Relaxed structures: Ag2InGaSeTe3

In Ag2InGaSeTe3 at 6 GPa, every Ag atom was replaced by Li, Cu or Au. Each began in the structure of Ag2InGaSeTe3, and the atoms and the lattice relaxed at 6 GPa within its symmetry.

Ag2InGaSeTe3 (P1), at 6 GPa, relaxed in r2SCAN (our DFT code):
8
Lattice="6.3745 -2.9364 -0.2665 6.4513 3.0962 -0.2013 -2.8208 0.024 5.6524" pbc="T T T"
Te 6.088 1.533 -0.015
Ag 10.589 0.755 0.491
Te 8.908 -1.385 0.784
Ga 6.872 -0.18 1.742
Se 5.204 -1.483 2.815
In 3.294 0.181 3.277
Te 7.712 1.466 3.552
Ag -0.829 -0.548 5.027

Ag2InGaSeTe3 (P1), at 6 GPa, relaxed in PBEsol (our DFT code):
8
Lattice="6.15 -2.9671 -0.4322 6.1505 2.9754 -0.395 -2.8619 0.033 5.7116" pbc="T T T"
Te 5.703 1.478 -0.085
Ag 10.063 0.688 0.16
Te 8.504 -1.525 0.447
Ga 6.54 -0.34 1.566
Se 4.902 -1.597 2.746
In 3.237 0.321 3.196
Te 7.373 1.389 3.308
Ag 5.163 2.255 4.532

Ag2InGaSeTe3 (P1), at 6 GPa, relaxed in rev-vdW-DF2 (CP2K):
8
Lattice="6.3128 -2.928 -0.3137 6.3672 3.0479 -0.3194 -2.858 -0.0326 5.734" pbc="T T T"
Te 5.952 1.614 0.027
Ag 10.161 0.88 0.452
Te 2.502 1.398 0.915
Ga 6.807 -0.264 1.628
Se 5.146 -1.535 2.849
In 3.304 0.294 3.315
Te 7.797 1.291 3.521
Ag 5.437 2.262 4.506

Li2InGaSeTe3 (P1), at 6 GPa, relaxed in r2SCAN (our DFT code):
8
Lattice="6.5412 -3.0052 0.9575 6.81 3.5971 1.0903 -1.8857 -0.0005 3.8022" pbc="T T T"
Te 2.737 1.311 1.152
Li 0.392 -0.001 2.537
Ga 7.764 0.388 2.545
Se 5.691 -0.915 2.616
Li 11.076 0.323 3.256
In 3.548 0.248 3.718
Te 8.814 1.463 4.649
Te 5.011 2.341 4.884

Li2InGaSeTe3 (P1), at 6 GPa, relaxed in PBEsol (our DFT code):
8
Lattice="6.4758 -2.9811 0.9742 6.7192 3.5202 1.1131 -1.8458 0.0096 3.7562" pbc="T T T"
Te 2.705 1.264 1.12
Li 0.428 -0.008 2.499
Ga 7.693 0.378 2.532
Se 5.632 -0.943 2.603
Li 10.935 0.258 3.303
In 3.528 0.246 3.707
Te 8.696 1.399 4.683
Te 4.96 2.355 4.862

Li2InGaSeTe3 (P1), at 6 GPa, relaxed in HSE06 (our DFT code):
8
Lattice="6.5178 -3.0107 0.9567 6.7675 3.5616 1.0812 -1.8777 0 3.7918" pbc="T T T"
Te 2.715 1.299 1.135
Te 6.85 2.314 1.079
Li 0.39 -0.006 2.532
Ga 7.73 0.371 2.544
Se 5.669 -0.939 2.601
Li 11.017 0.277 3.25
In 3.545 0.232 3.675
Te 8.76 1.435 4.659

Li2InGaSeTe3 (P1), at 6 GPa, relaxed in rev-vdW-DF2 (CP2K):
8
Lattice="6.5762 -3.0298 0.9959 6.8339 3.6 1.1363 -1.8702 0.0064 3.8015" pbc="T T T"
Te 2.751 1.29 1.153
Li 0.432 -0.018 2.549
Ga 7.813 0.404 2.567
Se 5.731 -0.959 2.668
Li 11.117 0.289 3.335
In 3.585 0.259 3.763
Te 8.862 1.447 4.733
Te 5.042 2.4 4.927

Cu2InGaSeTe3 (P1), at 6 GPa, relaxed in r2SCAN (our DFT code):
8
Lattice="6.5332 -2.9291 0.0473 6.5236 2.9161 0.0449 -2.6435 0.0023 5.2251" pbc="T T T"
Te 6.533 1.519 0.143
Cu 11.121 0.016 0.838
Te 9.151 -1.461 1.214
Ga 7.114 -0.138 2.051
Se 5.311 -1.63 2.622
In 3.313 -0.136 3.26
Te 7.677 1.321 4.094
Cu -0.716 0.008 4.481

Cu2InGaSeTe3 (P1), at 6 GPa, relaxed in PBEsol (our DFT code):
8
Lattice="6.4899 -2.908 0.05 6.4802 2.8946 0.0485 -2.6232 0.0032 5.1909" pbc="T T T"
Te 6.491 1.523 0.145
Cu 11.049 0.02 0.843
Te 9.1 -1.453 1.195
Ga 7.07 -0.139 2.04
Se 5.274 -1.634 2.611
In 3.291 -0.133 3.244
Te 7.62 1.31 4.085
Cu -0.71 0.009 4.449

Cu2InGaSeTe3 (P1), at 6 GPa, relaxed in HSE06 (our DFT code):
8
Lattice="6.5353 -2.9379 0.0508 6.5267 2.927 0.048 -2.642 0.0015 5.2391" pbc="T T T"
Te 6.537 1.501 0.145
Cu 11.129 0.019 0.85
Te 9.149 -1.47 1.236
Ga 7.119 -0.136 2.059
Se 5.309 -1.608 2.635
In 3.31 -0.13 3.273
Te 7.693 1.321 4.095
Cu -0.714 0.007 4.49

Cu2InGaSeTe3 (P1), at 6 GPa, relaxed in rev-vdW-DF2 (CP2K):
8
Lattice="6.5936 -2.9606 0.0515 6.5866 2.9534 0.0495 -2.6653 0.0016 5.2744" pbc="T T T"
Te 6.595 1.55 0.144
Cu 11.223 0.025 0.878
Te 9.239 -1.486 1.222
Ga 7.187 -0.131 2.069
Se 5.361 -1.646 2.654
In 3.341 -0.133 3.3
Te 7.756 1.332 4.146
Cu -0.719 0.006 4.503

Au2InGaSeTe3 (P1), at 6 GPa, relaxed in r2SCAN (our DFT code):
8
Lattice="6.2617 -3.1046 -0.3819 6.1841 2.9574 -0.3578 -2.856 0.0585 5.6871" pbc="T T T"
Te 5.745 1.415 -0.023
Au 10.221 0.562 0.226
Te 8.583 -1.661 0.516
Ga 6.651 -0.393 1.633
Se 4.975 -1.656 2.761
In 3.37 0.34 3.177
Te 7.463 1.372 3.382
Au 5.192 2.053 4.545

Au2InGaSeTe3 (P1), at 6 GPa, relaxed in PBEsol (our DFT code):
8
Lattice="6.0068 -3.1456 -0.5409 5.8817 2.9066 -0.606 -2.911 -0.0039 5.76" pbc="T T T"
Te 5.424 1.413 -0.216
Te 8.255 -1.659 0.233
Au 4.092 -2.278 0.419
Ga 6.086 -0.678 1.238
Se 4.636 -1.832 2.802
Te 6.911 1.214 3.013
In 3.09 0.258 3.077
Au 4.825 2.005 4.438

Au2InGaSeTe3 (P1), at 6 GPa, relaxed in HSE06 (our DFT code):
8
Lattice="6.3077 -3.0951 -0.3256 6.2367 2.9648 -0.3191 -2.8384 0.0393 5.6364" pbc="T T T"
Te 5.825 1.406 0.009
Au 10.334 0.554 0.295
Te 8.682 -1.642 0.589
Ga 6.72 -0.396 1.669
Se 5.024 -1.64 2.784
In 3.367 0.298 3.18
Te 7.523 1.364 3.413
Au 5.282 2.105 4.567

Au2InGaSeTe3 (P1), at 6 GPa, relaxed in rev-vdW-DF2 (CP2K):
8
Lattice="6.0935 -3.1809 -0.5779 5.9763 2.9561 -0.6233 -2.9703 0.0105 5.8765" pbc="T T T"
Te 5.484 1.459 -0.259
Te 8.365 -1.679 0.234
Au 4.129 -2.265 0.438
Ga 6.175 -0.641 1.217
Se 4.737 -1.839 2.838
In 3.128 0.251 3.141
Te 7.027 1.237 3.059
Au 4.881 2.029 4.498
